Relaxed structures: Co3Pd2

In Co3Pd2, the spins of the Co atoms were started parallel, alternating in sign from one plane of Co to the next, or absent. Indices refer to the conventional cell of the ordered crystal (R-3m). On the cubic axes of the simpler crystal in which Co and Pd aren't told apart, (11-20) is of the type {110}. The atoms, the lattice and the sizes of the moments relaxed in each state.

Co3Pd2 (R-3m), spins ferromagnetic, relaxed in PBEsol:
{"group": "R-3m", "cell": {"a": 2.612, "c": 31.315}, "sites": [["Co", "3b", 0, 0, 0.5], ["Co", "6c", 0, 0, 0.3036], ["Pd", "6c", 0, 0, 0.0989]]}

Co3Pd2 (R-3m), spins ferromagnetic, relaxed in r2SCAN:
{"group": "R-3m", "cell": {"a": 2.634, "c": 31.62}, "sites": [["Co", "3b", 0, 0, 0.5], ["Co", "6c", 0, 0, 0.3038], ["Pd", "6c", 0, 0, 0.0985]]}

Co3Pd2 (started in R-3m), spins alternating (11-20) planes, relaxed in PBEsol:
{"group": "C2/m", "cell": {"a": 4.582, "b": 2.588, "c": 10.494, "beta": 99.34}, "sites": [["Co", "2d", 0, 0.5, 0.5], ["Co", "4i", 0.1803, 0.5, 0.0884], ["Pd", "4i", 0.0975, 0, 0.2959]]}

Co3Pd2 (started in R-3m), spins alternating (11-20) planes, relaxed in r2SCAN:
{"group": "C2/m", "cell": {"a": 4.715, "b": 2.653, "c": 10.649, "beta": 99.41}, "sites": [["Co", "2d", 0, 0.5, 0.5], ["Co", "4i", 0.1773, 0.5, 0.093], ["Pd", "4i", 0.0836, 0, 0.2965]]}

Co3Pd2 (R-3m), no spin, relaxed in PBEsol:
{"group": "R-3m", "cell": {"a": 2.59, "c": 30.861}, "sites": [["Co", "3b", 0, 0, 0.5], ["Co", "6c", 0, 0, 0.3039], ["Pd", "6c", 0, 0, 0.0986]]}

Co3Pd2 (R-3m), no spin, relaxed in r2SCAN:
{"group": "R-3m", "cell": {"a": 2.603, "c": 30.974}, "sites": [["Co", "3b", 0, 0, 0.5], ["Co", "6c", 0, 0, 0.3042], ["Pd", "6c", 0, 0, 0.0985]]}
